Relaxed structures: Ti2O

In Ti2O, a fraction x of the Ti atoms was replaced by Zr. Every composition used one cell of 9 atoms with 6 of these sites, and the atoms and the lattice relaxed.

Ti2O (P-3m1), relaxed in AM05 (VASP):
{"group": "P-3m1", "cell": {"a": 2.952, "c": 4.73}, "sites": [["O", "1a", 0, 0, 0], ["Ti", "2d", "1/3", "2/3", 0.2629]]}

Zr4Ti2O3 (C2/m), relaxed in PBEsol (our DFT code):
{"group": "C2/m", "cell": {"a": 5.494, "b": 9.522, "c": 4.997, "beta": 90.43}, "sites": [["O", "2a", 0, 0, 0], ["O", "4g", 0, 0.3431, 0], ["Ti", "4i", 0.1619, 0.5, 0.2562], ["Zr", "8j", 0.1693, 0.1648, 0.2556]]}

Zr4Ti2O3 (C2/m), relaxed in AM05 (VASP):
{"group": "C2/m", "cell": {"a": 5.495, "b": 9.523, "c": 4.998, "beta": 90.42}, "sites": [["O", "2a", 0, 0, 0], ["O", "4g", 0, 0.3428, 0], ["Ti", "4i", 0.1621, 0.5, 0.2563], ["Zr", "8j", 0.1694, 0.1648, 0.2554]]}

Zr4Ti2O3 (C2/m), relaxed in HSE06 (our DFT code):
{"group": "C2/m", "cell": {"a": 5.481, "b": 9.483, "c": 5.069, "beta": 90.31}, "sites": [["O", "2a", 0, 0, 0], ["O", "4g", 0, 0.3445, 0], ["Ti", "4i", 0.1596, 0.5, 0.2681], ["Zr", "8j", 0.169, 0.1644, 0.2604]]}

Zr4Ti2O3 (C2/m), relaxed in LDA (SIESTA):
{"group": "C2/m", "cell": {"a": 5.456, "b": 9.461, "c": 4.972, "beta": 90.48}, "sites": [["O", "2a", 0, 0, 0], ["O", "4g", 0, 0.3433, 0], ["Ti", "4i", 0.1624, 0.5, 0.2554], ["Zr", "8j", 0.1698, 0.1647, 0.257]]}

Zr5TiO3 (P31m), relaxed in PBEsol (our DFT code):
{"group": "P31m", "cell": {"a": 5.579, "c": 5.05}, "sites": [["O", "3c", 0, 0.6765, 0.9943], ["Ti", "1a", 0, 0, 0.7478], ["Zr", "2b", "1/3", "2/3", 0.7492], ["Zr", "3c", 0, 0.3295, 0.257]]}

Zr2O (P-3m1), relaxed in AM05 (VASP):
{"group": "P-3m1", "cell": {"a": 3.268, "c": 5.1}, "sites": [["O", "1a", 0, 0, 0], ["Zr", "2d", "1/3", "2/3", 0.2526]]}
